Relaxed structures: BVSi2

In BVSi2 at 8 GPa, every V atom was replaced by Nb or Ta. Each began in the structure of BVSi2, and the atoms and the lattice relaxed at 8 GPa within its symmetry.

BNbSi2 (R3m), at 8 GPa, relaxed in PBE (GPAW):
{"group": "R3m", "cell": {"a": 3.092, "c": 19.212}, "sites": [["B", "3a", 0, 0, 0.0547], ["Nb", "3a", 0, 0, 0.4626], ["Si", "3a", 0, 0, 0.3318], ["Si", "3a", 0, 0, 0.901]]}

BTaSi2 (R3m), at 8 GPa, relaxed in PBE (GPAW):
{"group": "R3m", "cell": {"a": 3.085, "c": 19.314}, "sites": [["B", "3a", 0, 0, 0.9451], ["Si", "3a", 0, 0, 0.0995], ["Si", "3a", 0, 0, 0.6681], ["Ta", "3a", 0, 0, 0.5373]]}
